Relaxed structures: Mo

In pure Mo, a fraction x of the Mo atoms was replaced by W. Every composition used one cell of 4 atoms, and the atoms and the lattice relaxed.

Mo (Im-3m), relaxed in rev-vdW-DF2 (CP2K):
{"group": "Im-3m", "cell": {"a": 3.159}, "sites": [["Mo", "2a", 0, 0, 0]]}

Mo3W (Fm-3m), relaxed in LAK (VASP):
{"group": "Fm-3m", "cell": {"a": 6.399}, "sites": [["Mo", "4b", 0, 0, 0.5], ["Mo", "8c", 0.25, 0.25, 0.25], ["W", "4a", 0, 0, 0]]}

MoW (Pm-3m), relaxed in rev-vdW-DF2 (CP2K):
{"group": "Pm-3m", "cell": {"a": 3.165}, "sites": [["Mo", "1b", 0.5, 0.5, 0.5], ["W", "1a", 0, 0, 0]]}

MoW3 (Fm-3m), relaxed in LAK (VASP):
{"group": "Fm-3m", "cell": {"a": 6.409}, "sites": [["Mo", "4a", 0, 0, 0], ["W", "4b", 0, 0, 0.5], ["W", "8c", 0.25, 0.25, 0.25]]}
